Relaxed structures: Co2NiSi3

Films of Co2NiSi3 were cut with (10-10) or (11-20) faces. Each has the bulk's composition, and bare surfaces. Indices refer to the conventional cell of the ordered crystal (P-3m1). On the cubic axes of the simpler crystal in which Co and Ni aren't told apart, (10-10) is of the type {211} and (11-20) is of the type {110}. The in-plane lattice was held at the bulk's, and all atoms relaxed.

Co2NiSi3 (P-3m1), relaxed in r2SCAN:
{"group": "P-3m1", "cell": {"a": 3.897, "c": 4.787}, "sites": [["Co", "2d", "1/3", "2/3", 0.6575], ["Ni", "1a", 0, 0, 0], ["Si", "1b", 0, 0, 0.5], ["Si", "2d", "1/3", "2/3", 0.1648]]}

Co2NiSi3 (P-3m1), relaxed in PBEsol:
{"group": "P-3m1", "cell": {"a": 3.903, "c": 4.794}, "sites": [["Co", "2d", "1/3", "2/3", 0.6577], ["Ni", "1a", 0, 0, 0], ["Si", "1b", 0, 0, 0.5], ["Si", "2d", "1/3", "2/3", 0.165]]}

Co2NiSi3 (P-3m1), relaxed in r2SCAN+rVV10:
{"group": "P-3m1", "cell": {"a": 3.89, "c": 4.777}, "sites": [["Co", "2d", "1/3", "2/3", 0.6577], ["Ni", "1a", 0, 0, 0], ["Si", "1b", 0, 0, 0.5], ["Si", "2d", "1/3", "2/3", 0.1648]]}

The (10-10) surface of Co2NiSi3 (P-3m1), 13.5 Å film, relaxed in r2SCAN:
24
Lattice="3.8973 0 0 0 4.7869 0 0 0 25.395" pbc="T T F"
Si 0 0.825 6.462
Co 0 3.236 6.757
Si 1.949 2.333 7.43
Ni 1.949 4.771 7.706
Co 0 1.558 8.814
Si 0 3.973 8.824
Si 1.949 0.769 9.879
Co 1.949 3.104 9.852
Ni 0 0.108 11.042
Si 0 2.454 11.006
Co 1.949 1.654 12.123
Si 1.949 3.995 12.104
Si 0 0.792 13.291
Co 0 3.133 13.272
Si 1.949 2.333 14.389
Ni 1.949 4.679 14.353
Co 0 1.682 15.543
Si 0 4.018 15.516
Si 1.949 0.814 16.571
Co 1.949 3.229 16.581
Ni 0 0.016 17.689
Si 0 2.454 17.965
Co 1.949 1.551 18.638
Si 1.949 3.962 18.933

The (10-10) surface of Co2NiSi3 (P-3m1), 13.5 Å film, relaxed in PBEsol:
24
Lattice="3.9034 0 0 0 4.7937 0 0 0 25.395" pbc="T T F"
Si 0 0.828 6.457
Co 0 3.244 6.744
Si 1.952 2.352 7.427
Ni 1.952 4.785 7.683
Co 0 1.571 8.811
Si 0 3.987 8.811
Co 1.952 3.129 9.849
Si 1.952 0.786 9.865
Ni 0 0.109 11.031
Si 0 2.461 11.006
Co 1.952 1.658 12.115
Si 1.952 4.005 12.105
Si 0 0.788 13.29
Co 0 3.136 13.28
Si 1.952 2.333 14.389
Ni 1.952 4.685 14.364
Co 0 1.664 15.546
Si 0 4.008 15.53
Si 1.952 0.807 16.584
Co 1.952 3.223 16.584
Ni 0 0.009 17.712
Si 0 2.442 17.968
Co 1.952 1.549 18.651
Si 1.952 3.966 18.938

The (10-10) surface of Co2NiSi3 (P-3m1), 13.5 Å film, relaxed in r2SCAN+rVV10:
24
Lattice="3.8901 0 0 0 4.7768 0 0 0 25.395" pbc="T T F"
Si 0 0.819 6.466
Co 0 3.227 6.765
Si 1.945 2.325 7.44
Ni 1.945 4.755 7.715
Co 0 1.548 8.82
Si 0 3.959 8.833
Si 1.945 0.76 9.886
Co 1.945 3.091 9.852
Si 0 2.449 11.01
Ni 0 0.108 11.052
Co 1.945 1.65 12.124
Si 1.945 3.986 12.1
Si 0 0.791 13.295
Co 0 3.127 13.271
Ni 1.945 4.669 14.343
Si 1.945 2.328 14.385
Co 0 1.686 15.543
Si 0 4.017 15.509
Si 1.945 0.818 16.562
Co 1.945 3.229 16.575
Ni 0 0.021 17.68
Si 0 2.452 17.955
Co 1.945 1.55 18.63
Si 1.945 3.958 18.929

The (11-20) surface of Co2NiSi3 (P-3m1), 7.8 Å film, relaxed in r2SCAN:
24
Lattice="4.7869 0 0 0 6.7504 0 0 0 18.8551" pbc="T T F"
Si 4.01 1.087 6.429
Si 0.777 5.664 6.429
Si 2.393 3.375 6.464
Co 1.625 1.147 6.626
Ni 0 3.375 6.597
Co 3.161 5.603 6.626
Si 2.393 0 8.431
Si 0.794 2.242 8.437
Si 3.993 4.508 8.437
Ni 0 0 8.495
Co 3.166 2.28 8.499
Co 1.621 4.47 8.499
Co 1.621 1.095 10.356
Si 3.993 1.133 10.418
Ni 0 3.375 10.36
Si 2.393 3.375 10.424
Si 0.794 5.617 10.418
Co 3.166 5.656 10.356
Co 3.161 2.228 12.229
Co 1.625 4.523 12.229
Ni 0 0 12.258
Si 2.393 0 12.391
Si 0.777 2.289 12.426
Si 4.01 4.462 12.426

The (11-20) surface of Co2NiSi3 (P-3m1), 7.8 Å film, relaxed in PBEsol:
24
Lattice="4.7937 0 0 0 6.7609 0 0 0 18.8551" pbc="T T F"
Si 4.01 1.093 6.419
Si 0.784 5.668 6.419
Si 2.397 3.38 6.457
Co 1.623 1.147 6.623
Ni 0 3.38 6.589
Co 3.171 5.614 6.623
Si 2.397 0 8.431
Si 0.795 2.247 8.438
Si 3.999 4.514 8.438
Ni 0 0 8.485
Co 3.174 2.285 8.496
Co 1.62 4.476 8.496
Co 1.62 1.095 10.359
Si 3.999 1.133 10.417
Ni 0 3.38 10.37
Si 2.397 3.38 10.424
Si 0.795 5.627 10.417
Co 3.174 5.666 10.359
Co 3.171 2.233 12.232
Co 1.623 4.527 12.232
Ni 0 0 12.266
Si 2.397 0 12.399
Si 0.784 2.288 12.436
Si 4.01 4.473 12.436

The (11-20) surface of Co2NiSi3 (P-3m1), 7.8 Å film, relaxed in r2SCAN+rVV10:
24
Lattice="4.7768 0 0 0 6.7379 0 0 0 18.8551" pbc="T T F"
Si 4.001 1.086 6.426
Si 0.776 5.652 6.426
Si 2.388 3.369 6.462
Co 1.621 1.145 6.628
Ni 0 3.369 6.601
Co 3.155 5.593 6.628
Si 2.388 0 8.434
Si 0.793 2.238 8.44
Si 3.984 4.5 8.44
Ni 0 0 8.494
Co 3.16 2.276 8.499
Co 1.616 4.462 8.499
Co 1.616 1.093 10.356
Si 3.984 1.131 10.415
Ni 0 3.369 10.361
Si 2.388 3.369 10.422
Si 0.793 5.607 10.415
Co 3.16 5.645 10.356
Co 3.155 2.224 12.227
Co 1.621 4.514 12.227
Ni 0 0 12.254
Si 2.388 0 12.393
Si 0.776 2.283 12.429
Si 4.001 4.455 12.429
